Relaxed structures: Ni2CuAl4

Films of Ni2CuAl4 with (11-20) faces were cut to different thicknesses. Each has the bulk's composition, and bare surfaces. The in-plane lattice was held at the bulk's, and all atoms relaxed.

Ni2CuAl4 (R3m), relaxed in r2SCAN+rVV10:
{"group": "R3m", "cell": {"a": 2.74, "c": 42.45}, "sites": [["Al", "3a", 0, 0, 0.0031], ["Al", "3a", 0, 0, 0.146], ["Al", "3a", 0, 0, 0.2814], ["Al", "3a", 0, 0, 0.4245], ["Cu", "3a", 0, 0, 0.8593], ["Ni", "3a", 0, 0, 0.5718], ["Ni", "3a", 0, 0, 0.7138]]}

The (11-20) surface of Ni2CuAl4 (R3m), 4.1 Å film, relaxed in r2SCAN:
21
Lattice="14.2604 0.0079 0 -0.5321 4.7293 0 0 0 15.7533" pbc="T T F"
Al -0.103 2.458 6.409
Al 5.83 3.148 6.423
Al 11.659 3.579 6.408
Al 3.379 4.289 6.43
Ni 1.912 1.012 6.649
Ni 10.187 0.233 6.728
Cu 8.05 1.837 6.677
Al 0.125 0.043 7.877
Al 6.122 0.765 7.877
Al 11.954 1.279 7.877
Al 3.701 1.973 7.877
Ni 9.981 2.709 7.877
Ni 1.635 3.358 7.877
Cu 7.678 4.124 7.877
Ni 10.187 0.233 9.026
Ni 1.912 1.012 9.104
Cu 8.05 1.837 9.076
Al -0.103 2.458 9.344
Al 5.83 3.148 9.331
Al 11.659 3.579 9.346
Al 3.379 4.289 9.323

The (11-20) surface of Ni2CuAl4 (R3m), 4.1 Å film, relaxed in PBEsol:
21
Lattice="14.2184 0 0 -0.5331 4.7389 0 0 0 15.7533" pbc="T T F"
Al -0.091 2.46 6.39
Al 5.826 3.136 6.408
Al 11.604 3.594 6.39
Al 3.353 4.298 6.412
Ni 10.148 0.25 6.73
Ni 1.907 1.015 6.662
Cu 8.032 1.815 6.679
Al 0.12 0.033 7.877
Al 6.112 0.745 7.877
Al 11.917 1.296 7.877
Al 3.697 1.985 7.877
Ni 9.941 2.724 7.877
Ni 1.629 3.362 7.877
Cu 7.662 4.106 7.877
Ni 10.148 0.25 9.023
Ni 1.907 1.015 9.092
Cu 8.032 1.815 9.075
Al 5.826 3.136 9.345
Al 3.353 4.298 9.341
Al -0.091 2.46 9.364
Al 11.604 3.594 9.363

The (11-20) surface of Ni2CuAl4 (R3m), 4.1 Å film, relaxed in r2SCAN+rVV10:
21
Lattice="14.2444 0.0107 0 -0.5305 4.7158 0 0 0 15.7533" pbc="T T F"
Al -0.101 2.453 6.405
Al 5.832 3.138 6.419
Al 11.64 3.575 6.404
Al 3.375 4.273 6.425
Ni 10.169 0.244 6.728
Ni 1.91 1.009 6.651
Cu 8.046 1.828 6.678
Al 0.122 0.044 7.877
Al 6.119 0.76 7.877
Al 11.939 1.283 7.877
Al 3.7 1.964 7.877
Ni 9.965 2.71 7.877
Ni 1.635 3.347 7.877
Cu 7.674 4.108 7.877
Ni 10.169 0.244 9.025
Ni 1.91 1.009 9.102
Cu 8.046 1.828 9.076
Al -0.101 2.453 9.348
Al 5.832 3.138 9.335
Al 11.64 3.575 9.35
Al 3.375 4.273 9.328

The (11-20) surface of Ni2CuAl4 (R3m), 5.5 Å film, relaxed in r2SCAN:
28
Lattice="14.2604 0.0079 0 -0.5321 4.7293 0 0 0 17.13" pbc="T T F"
Al -0.095 2.431 6.39
Al 5.871 3.113 6.447
Al 11.617 3.611 6.397
Al 3.373 4.329 6.406
Ni 1.91 1.019 6.74
Ni 10.189 0.254 6.839
Cu 8.051 1.772 6.766
Al 6.098 0.721 7.796
Al 11.969 1.32 7.825
Ni 1.635 3.378 7.777
Al 0.137 0.014 7.853
Al 3.687 2.015 7.854
Ni 9.957 2.716 7.867
Cu 7.704 4.094 7.863
Ni 10.223 0.351 9.263
Cu 7.97 1.73 9.267
Al -0.129 2.379 9.277
Al 5.832 3.086 9.334
Al 11.703 3.685 9.305
Al 3.421 4.38 9.276
Ni 1.901 1.013 9.353
Ni 9.923 2.619 10.291
Ni 1.644 3.383 10.39
Cu 7.785 4.137 10.364
Al 0.171 0.066 10.74
Al 6.137 0.748 10.683
Al 11.883 1.247 10.733
Al 3.639 1.964 10.724

The (11-20) surface of Ni2CuAl4 (R3m), 5.5 Å film, relaxed in PBEsol:
28
Lattice="14.2184 0 0 -0.5331 4.7389 0 0 0 17.13" pbc="T T F"
Al -0.07 2.43 6.369
Al 5.867 3.09 6.429
Al 11.558 3.639 6.38
Al 3.342 4.341 6.378
Ni 1.906 1.02 6.767
Cu 8.035 1.751 6.772
Ni 10.143 0.274 6.854
Al 6.09 0.693 7.787
Al 11.929 1.344 7.816
Ni 1.631 3.385 7.788
Al 0.13 0.002 7.85
Al 3.683 2.031 7.857
Ni 9.919 2.733 7.865
Cu 7.683 4.068 7.866
Ni 10.185 0.364 9.265
Ni 1.897 1.016 9.342
Cu 7.95 1.699 9.264
Al -0.137 2.372 9.28
Al 5.824 3.062 9.343
Al 11.662 3.713 9.314
Al 3.417 4.401 9.273
Ni 9.876 2.644 10.276
Ni 1.639 3.389 10.363
Cu 7.768 4.12 10.358
Al 6.134 0.721 10.701
Al 0.196 0.06 10.761
Al 11.825 1.27 10.75
Al 3.608 1.972 10.752

The (11-20) surface of Ni2CuAl4 (R3m), 5.5 Å film, relaxed in r2SCAN+rVV10:
28
Lattice="14.2444 0.0107 0 -0.5305 4.7158 0 0 0 17.13" pbc="T T F"
Al -0.092 2.424 6.388
Al 5.871 3.104 6.442
Al 11.598 3.606 6.394
Al 3.369 4.315 6.402
Ni 1.909 1.015 6.745
Ni 10.171 0.262 6.841
Cu 8.046 1.767 6.768
Al 6.094 0.718 7.796
Al 11.955 1.322 7.825
Ni 1.635 3.367 7.782
Al 0.134 0.013 7.854
Al 3.687 2.009 7.856
Ni 9.942 2.713 7.871
Cu 7.698 4.082 7.869
Ni 10.208 0.355 9.259
Ni 1.9 1.009 9.348
Cu 7.964 1.724 9.261
Al -0.131 2.371 9.276
Al 5.828 3.076 9.334
Al 11.69 3.68 9.305
Al 3.422 4.367 9.274
Ni 9.905 2.62 10.289
Ni 1.644 3.373 10.385
Cu 7.781 4.125 10.362
Al 0.174 0.066 10.742
Al 6.137 0.746 10.688
Al 11.863 1.248 10.736
Al 3.634 1.957 10.728

The (11-20) surface of Ni2CuAl4 (R3m), 6.9 Å film, relaxed in r2SCAN:
35
Lattice="14.2604 0.0079 0 -0.5321 4.7293 0 0 0 18.5067" pbc="T T F"
Al -0.082 2.414 6.436
Al 3.331 4.358 6.408
Al 5.955 3.068 6.462
Al 11.563 3.651 6.461
Ni 1.898 1.023 6.73
Cu 8.078 1.768 6.788
Ni 10.157 0.269 6.874
Al 0.114 0.007 7.823
Al 6.117 0.671 7.787
Al 11.964 1.359 7.811
Al 3.692 2.033 7.81
Ni 1.637 3.393 7.812
Ni 9.948 2.697 7.987
Cu 7.728 4.063 7.967
Ni 10.194 0.356 9.253
Ni 1.91 1.021 9.253
Cu 8.005 1.687 9.253
Al -0.077 2.381 9.253
Al 5.838 3.018 9.253
Al 11.693 3.746 9.253
Al 3.364 4.394 9.253
Ni 9.948 2.697 10.52
Cu 7.728 4.063 10.539
Al 0.114 0.007 10.684
Al 6.117 0.671 10.719
Al 11.964 1.359 10.696
Al 3.692 2.033 10.696
Ni 1.637 3.393 10.695
Ni 10.157 0.269 11.632
Cu 8.078 1.768 11.719
Ni 1.898 1.023 11.777
Al 5.955 3.068 12.045
Al 11.563 3.651 12.046
Al -0.082 2.414 12.071
Al 3.331 4.358 12.099

The (11-20) surface of Ni2CuAl4 (R3m), 6.9 Å film, relaxed in PBEsol:
35
Lattice="14.2184 0 0 -0.5331 4.7389 0 0 0 18.5067" pbc="T T F"
Al -0.065 2.418 6.406
Al 5.956 3.054 6.443
Al 11.501 3.664 6.433
Al 3.296 4.369 6.378
Ni 1.891 1.027 6.741
Cu 8.063 1.752 6.794
Ni 10.118 0.28 6.882
Al 6.107 0.65 7.775
Al 11.928 1.376 7.8
Al 3.683 2.043 7.805
Ni 1.631 3.399 7.818
Al -0.423 4.738 7.814
Ni 9.909 2.709 7.993
Cu 7.71 4.052 7.973
Ni 10.16 0.364 9.253
Ni 1.904 1.019 9.253
Cu 7.981 1.668 9.253
Al -0.074 2.384 9.253
Al 5.831 3.003 9.253
Al 11.65 3.765 9.253
Al 3.351 4.403 9.253
Ni 9.909 2.709 10.514
Cu 7.71 4.052 10.534
Al 6.107 0.65 10.732
Al 11.928 1.376 10.707
Al 3.683 2.043 10.702
Ni 1.631 3.399 10.689
Al -0.423 4.738 10.693
Ni 10.118 0.28 11.625
Cu 8.063 1.752 11.712
Ni 1.891 1.027 11.765
Al -0.065 2.418 12.101
Al 5.956 3.054 12.064
Al 11.501 3.664 12.073
Al 3.296 4.369 12.129

The (11-20) surface of Ni2CuAl4 (R3m), 6.9 Å film, relaxed in r2SCAN+rVV10:
35
Lattice="14.2444 0.0107 0 -0.5305 4.7158 0 0 0 18.5067" pbc="T T F"
Al -0.079 2.406 6.431
Al 3.327 4.342 6.403
Al 5.952 3.063 6.457
Al 11.543 3.643 6.454
Ni 1.897 1.018 6.738
Cu 8.073 1.766 6.793
Ni 10.141 0.276 6.877
Al 0.111 0.004 7.824
Al 6.112 0.673 7.789
Al 11.951 1.359 7.811
Al 3.692 2.025 7.812
Ni 1.637 3.38 7.82
Ni 9.934 2.697 7.993
Cu 7.721 4.054 7.972
Ni 10.181 0.358 9.253
Ni 1.908 1.015 9.253
Cu 7.998 1.684 9.253
Al -0.078 2.372 9.253
Al 5.833 3.012 9.253
Al 11.682 3.739 9.253
Al 3.365 4.38 9.253
Ni 9.934 2.697 10.514
Cu 7.721 4.054 10.534
Al 0.111 0.004 10.683
Al 6.112 0.673 10.718
Al 11.951 1.359 10.695
Al 3.692 2.025 10.694
Ni 1.637 3.38 10.687
Ni 10.141 0.276 11.629
Cu 8.073 1.766 11.714
Ni 1.897 1.018 11.769
Al 5.952 3.063 12.05
Al -0.079 2.406 12.075
Al 11.543 3.643 12.053
Al 3.327 4.342 12.103
